Crystal record: HfAlSi (P-62m)

HfAlSi was built from ScAlSi (P-62m) by replacing Sc by Hf.

We optimised the atoms and lattice with plane-wave r2SCAN in our DFT code, keeping the symmetry. We then ran the hybrid HSE06 (our DFT code) on the result. For comparison we relaxed it with PBEsol (our DFT code).

Computing times, on virtual CPUs of a shared AMD EPYC server
Method | k-points | One run
r2SCAN (our DFT code) | 6×6×9 | 49 s on 1 CPU
PBEsol (our DFT code) | 6×6×9 | 24 s on 1 CPU
r2SCAN+SOC (VASP) | 6×6×9 | not given
HSE06 (our DFT code) | 6×6×9 | 44 s on 8 CPUs
One run is the wall time to compute the 9-atom cell from scratch, at fixed geometry with those k-points, plus any analysis of its bands, orbitals and charges, which differs between methods.

The resistivity is only the part that phonons cause in a perfect, ordered crystal, by the Boltzmann equation with harmonic phonons and no thermal expansion. In tests, half of 74 compounds measured 1.1 to 2 times r2SCAN's value, or 1.2 to 2.1 times PBEsol's, in part from their defects. A quarter measured more, carbides often several times as much, and a few about a third less than was computed. Spin-orbit coupling is left out, and can matter with Hf: in tests with Ta, W, Re, Ir and Pt, leaving it out put the resistivity 4 to 36% low. The mean over directions is the inverse of the mean conductivity, and is near a polycrystal's value. HSE06 tends to make a metal's bands too wide and its moments too large, so a GGA is often nearer to measurement. The density of states is a broadened average over interpolated bands, and can be 20% or more from the value at the Fermi level itself.

Property | r2SCAN | HSE06 | PBEsol
Formation energy (eV/atom) | −0.484 | n/a | −0.512
Volume per atom (Å³) | 16.38 | n/a | 16.22
Resistivity from phonons at 300 K (mean over directions), in μΩ cm | 58.1 | n/a | 53.6
Bulk modulus (GPa) | n/a | n/a | 135
Density of states at E_F (states/eV per atom) | 0.58 | 0.48 | 0.62
Shear modulus (GPa) | n/a | n/a | 38

It has no band gap in r2SCAN, and the states at the Fermi level are mainly Hf d. It has none in HSE06 either. The machine-learned potential PET-OMAD-S disagrees on the shear modulus, giving 62 GPa.

At 0 K, r2SCAN finds no imaginary vibration in a supercell of 144 atoms.

Hexagonal, P-62m (No. 189), with a = 6.745 Å, c = 3.741 Å
Al 3g (0, 0.7389, 1/2)
Si 1a (0, 0, 0), 2d (1/3, 2/3, 1/2)
Hf 3f (0, 0.3947, 0)